Trigonal Hf2NbSe2Te4 from first principles

The starting structure is that of HfTe2 (P-3m1), with 1/3 of the Hf replaced by Nb and 1/3 of the Te replaced by Se in one ordered arrangement.

Method
We optimised the atoms and lattice with plane-wave r2SCAN+D3(BJ) in VASP, keeping the symmetry. We then ran the hybrid HSE06+D3(BJ) (VASP) on the result. For comparison we relaxed it with rev-vdW-DF2 (VASP).

Computing times, on virtual CPUs of a shared Intel Xeon server
Method | k-points | One run
r2SCAN+D3(BJ) (VASP) | 9×9×2 | not given
r2SCAN+D3(BJ) (GPAW) | 9×9×2 | 1.9 min on 6 CPUs
rev-vdW-DF2 (VASP) | 9×9×2 | not given
revTPSS (VASP) | 9×9×2 | not given
TASK (VASP) | 9×9×2 | not given
MN12-SX (VASP) | 8×8×2 | not given
HSE06+D3(BJ) (VASP) | 8×8×2 | not given
PBEsol+DMFT (w2dynamics) | 10×10×2 | not given
One run is the wall time to compute the 9-atom cell from scratch, at fixed geometry with those k-points, plus any analysis of its bands, orbitals and charges, which differs between methods. MN12-SX (VASP) takes its exact exchange from every second k-point along each axis. HSE06+D3(BJ) (VASP) takes its exact exchange from every second k-point along each axis. DMFT's k-points and times are for primitive cells, which can have fewer atoms, and one run covers its bands and all the iterations of its loop.

HSE06+D3(BJ) tends to make a metal's bands too wide and its moments too large, so a GGA is often nearer to measurement. The density of states is a broadened average over interpolated bands, and can be 20% or more from the value at the Fermi level itself. The k-mesh alone can make changes of about 3% in the density of states, so its trend here is hardly resolved.

Properties
Property | Method and value
Formation energy (eV/atom) | r2SCAN+D3(BJ) gives −0.995, rev-vdW-DF2 gives −0.847
Volume per atom (Å³) | r2SCAN+D3(BJ) gives 27.37, rev-vdW-DF2 gives 26.84
Density of states at E_F (states/eV per atom) | r2SCAN+D3(BJ) gives 0.37, HSE06+D3(BJ) gives 0.25, rev-vdW-DF2 gives 0.41

It has no band gap in r2SCAN+D3(BJ), and the states at the Fermi level are mainly Nb d and Hf d. It has none in MN12-SX or HSE06+D3(BJ) either. Dynamical mean-field theory (PBEsol+DMFT in w2dynamics; U = 3 eV and J = 0.48 eV on Nb d; a static U of 3 eV on Se p and 2 eV on Te p) describes the paramagnet at 600 K. Such results depend on U and J, and some true Mott insulators stay metals. The paramagnet is a Fermi liquid. It has a mass enhancement of 1.1 and no large unscreened d moment.

Structure
data_Hf2NbSe2Te4
_symmetry_space_group_name_H-M 'P3m1'
_symmetry_Int_Tables_number 156
_cell_length_a 3.786
_cell_length_b 3.786
_cell_length_c 19.844
_cell_angle_alpha 90
_cell_angle_beta 90
_cell_angle_gamma 120
loop_
_atom_site_label
_atom_site_fract_x
_atom_site_fract_y
_atom_site_fract_z
Se1 0.6667 0.3333 0.2571
Se2 0.3333 0.6667 0.4121
Nb1 0 0 0.661
Te1 0.3333 0.6667 0.0964
Te2 0.6667 0.3333 0.5715
Te3 0.3333 0.6667 0.7502
Te4 0.6667 0.3333 0.9126
Hf1 0 0 0.0046
Hf2 0 0 0.3346